Relaxed structures: Mn3Fe2Co2

In Mn3Fe2Co2, every Co atom was replaced by Ni, Pd or Pt. Each began in the structure of Mn3Fe2Co2, and the atoms and the lattice relaxed within its symmetry.

Mn3Fe2Ni2 (R3m), relaxed in PBEsol (VASP):
{"group": "R3m", "cell": {"a": 2.425, "c": 42.006}, "sites": [["Fe", "3a", 0, 0, 0.2853], ["Fe", "3a", 0, 0, 0.7126], ["Mn", "3a", 0, 0, 0.0008], ["Mn", "3a", 0, 0, 0.1426], ["Mn", "3a", 0, 0, 0.5731], ["Ni", "3a", 0, 0, 0.4283], ["Ni", "3a", 0, 0, 0.8573]]}

Mn3Fe2Pd2 (R3m), held on the lattice of Mn3Fe2Co2, relaxed in r2SCAN (our DFT code):
{"group": "R3m", "cell": {"a": 2.425, "c": 41.778}, "sites": [["Fe", "3a", 0, 0, 0.2909], ["Fe", "3a", 0, 0, 0.7134], ["Mn", "3a", 0, 0, 0.0004], ["Mn", "3a", 0, 0, 0.4234], ["Mn", "3a", 0, 0, 0.8573], ["Pd", "3a", 0, 0, 0.1409], ["Pd", "3a", 0, 0, 0.5736]]}

Mn3Fe2Pd2 (R3m), held on the lattice of Mn3Fe2Co2, relaxed in PBEsol (VASP):
{"group": "R3m", "cell": {"a": 2.419, "c": 41.627}, "sites": [["Fe", "3a", 0, 0, 0.2908], ["Fe", "3a", 0, 0, 0.7134], ["Mn", "3a", 0, 0, 0.0005], ["Mn", "3a", 0, 0, 0.4235], ["Mn", "3a", 0, 0, 0.8573], ["Pd", "3a", 0, 0, 0.1409], ["Pd", "3a", 0, 0, 0.5736]]}
